Trigonal Y4Fe9Si5 from first principles

The starting structure is that of Y4Rh9Si5 (R-3m), with Rh replaced by Fe.

VASP relaxed the atoms and the lattice in PBE, with PBE PAW potentials (Si, Fe_pv, Y_sv), a 520 eV cutoff, Gaussian smearing of 0.1 eV and 6×6×6 k-points along the computed cell's own vectors. The spins are collinear and spin–orbit coupling is left out, so no moment has an orbital part. An atom's moment is the part within a sphere round it, so the atoms' moments needn't add up to the cell's. In a test, such moments on V to Ni lay typically 0.2 to 0.4 μB from measured ordered moments. In a test, a search of spin orders like the one below ended with antiparallel spins for three in four known antiferromagnets, and with parallel ones for seven in eight ferromagnets.

Computing times, on virtual CPUs of a shared Intel Xeon server
Method | k-points | Work | Runs | Total CPU time
PBE (VASP) | 6×6×6 | 1 cell of 18 atoms, relaxed | 6 | 7.6 h
A total includes any relaxation, mostly from another method's geometry, and further runs for band edges, spin states, other properties or references, whose cells and meshes can differ.

The relaxed crystal lies within 0.1 Å of the higher symmetry R-3m. In a test of crystals so near a higher symmetry, about one in twenty had stopped over 1 meV per atom short of its minimum. The PBE formation energy is against the pure elements, each relaxed by the same method, and has no fitted corrections. In a test on known compounds, such values lay typically 0.05 eV per atom from measured enthalpies, and over 0.18 in one case of ten. It doesn't show whether the crystal is stable against other compounds.

The crystal is trigonal (R3m). Its 18-atom cell in extended XYZ format, in Å:
18
Lattice="-5.15 0 0 2.575 -4.46 0 2.575 1.4867 11.5246" pbc="T T T"
Si 0 -2.973 1.852
Si -2.575 -1.487 5.755
Si 2.575 -1.487 9.679
Si 0 0 9.668
Si -2.575 -1.487 1.848
Fe -1.281 -0.74 7.795
Fe -2.575 0.013 3.726
Fe -1.287 -2.23 0.002
Fe -1.276 -2.236 3.726
Fe 1.287 -2.23 0.002
Fe 2.575 -2.981 7.795
Fe 0 -4.46 0.002
Fe 1.276 -2.236 3.726
Fe 1.281 -0.74 7.795
Y 0 0 1.768
Y 0 0 5.139
Y 0 -2.973 6.387
Y 0 -2.973 9.769

Spin moments in μB, in the same order of atoms:
PBE: 0.01 0.01 −0.06 −0.07 0.01 1.68 −1.70 1.43 −1.70 1.43 1.68 1.43 −1.70 1.68 0.01 0.13 −0.14 −0.27

Net spin moment of the 18-atom cell: PBE gives 3.70 μB
Formation energy: PBE gives −0.488 eV/atom
Volume: PBE gives 14.71 Å³ per atom

In PBE the state given has antiparallel spins that don't cancel, and no gap or one of under 0.1 eV. Its spins started with sizes of 3 μB on Fe. The crystal was first relaxed from a start with parallel spins, and two other patterns of signs were then tried at that geometry. The lower lay 5 meV per atom of Fe below the first state, so it was relaxed in its turn and is the one given. The first had parallel spins, with a net moment of 11.92 μB for this cell. So small a difference leaves the true order open. The relaxation kept the symmetry of the atoms and their starting spins. Any distortions of under 0.02 Å were then averaged out. The crystal started in the space group R-3m and ended in R3m. That change may belong to this one state at 0 K, and need not be seen in a sample.